Relaxed structures: CdInAlO4

The amount of Cl in strained CdInAlO4 was varied, by putting it in place of one O atom (site 2 of 4) in cells of 28 and 7 atoms. In each cell the atoms and the lattice normal to the strained plane relaxed.

CdInAlO4 (R3m), under +1.5% of biaxial strain in the (0001) plane (on the ordered crystal's own axes), relaxed in LDA (CP2K):
{"group": "R3m", "cell": {"a": 3.37, "c": 26.238}, "sites": [["Al", "3a", 0, 0, 0.7839], ["Cd", "3a", 0, 0, 0.2211], ["In", "3a", 0, 0, 0.0099], ["O", "3a", 0, 0, 0.1154], ["O", "3a", 0, 0, 0.3029], ["O", "3a", 0, 0, 0.7137], ["O", "3a", 0, 0, 0.8532]]}

Cl substituting for O (site 2 of 4) in CdInAlO4 (R3m), under +1.5% of biaxial strain in the (0001) plane (on the ordered crystal's own axes), 6.25% Cl, relaxed in PBEsol (VASP):
{"group": "R3m", "cell": {"a": 6.741, "c": 27.761}, "sites": [["Al", "3a", 0, 0, 0.7997], ["Al", "9b", 0.1688, 0.3377, 0.1168], ["Cd", "3a", 0, 0, 0.2149], ["Cd", "9b", 0.0168, 0.5084, 0.2235], ["Cl", "3a", 0, 0, 0.7173], ["In", "3a", 0, 0, 0.0143], ["In", "9b", 0.0204, 0.5102, 0.001], ["O", "3a", 0, 0, 0.1121], ["O", "3a", 0, 0, 0.2944], ["O", "3a", 0, 0, 0.8633], ["O", "9b", 0.1678, 0.3355, 0.1837], ["O", "9b", 0.169, 0.338, 0.6365], ["O", "9b", 0.171, 0.342, 0.453], ["O", "9b", 0.1748, 0.3497, 0.047]]}

Cl substituting for O (site 2 of 4) in CdInAlO4 (R3m), under +1.5% of biaxial strain in the (0001) plane (on the ordered crystal's own axes), 6.25% Cl, relaxed in LDA (CP2K):
{"group": "R3m", "cell": {"a": 6.741, "c": 27.347}, "sites": [["Al", "3a", 0, 0, 0.7997], ["Al", "9b", 0.1692, 0.3384, 0.1167], ["Cd", "3a", 0, 0, 0.2144], ["Cd", "9b", 0.0161, 0.508, 0.2231], ["Cl", "3a", 0, 0, 0.7171], ["In", "3a", 0, 0, 0.0147], ["In", "9b", 0.0204, 0.5102, 0.0008], ["O", "3a", 0, 0, 0.1117], ["O", "3a", 0, 0, 0.2943], ["O", "3a", 0, 0, 0.8635], ["O", "9b", 0.1677, 0.3354, 0.1839], ["O", "9b", 0.1693, 0.3385, 0.6367], ["O", "9b", 0.1711, 0.3422, 0.4533], ["O", "9b", 0.1754, 0.3507, 0.047]]}

Cl substituting for O (site 2 of 4) in CdInAlO4 (R3m), under +1.5% of biaxial strain in the (0001) plane (on the ordered crystal's own axes), 25% Cl, relaxed in PBEsol (VASP):
7
Lattice="-3.3704 0 0 -1.6852 -2.9189 0 1.6852 0.973 10.5915" pbc="T T T"
Cl -3.37 -1.946 1.668
O 0 0 4.016
Al -3.37 -1.946 4.196
O -3.37 -1.946 5.993
Cd 0 0 7.016
O 0 0 9.272
In -3.37 -1.946 10.205

Cl substituting for O (site 2 of 4) in CdInAlO4 (R3m), under +1.5% of biaxial strain in the (0001) plane (on the ordered crystal's own axes), 25% Cl, relaxed in LDA (CP2K):
7
Lattice="-3.3704 0 0 -1.6852 -2.9189 0 1.6852 0.973 10.4076" pbc="T T T"
Cl -3.37 -1.946 1.67
O 0 0 3.968
Al -3.37 -1.946 4.109
O -3.37 -1.946 5.897
Cd 0 0 6.873
O 0 0 9.089
In -3.37 -1.946 10.023
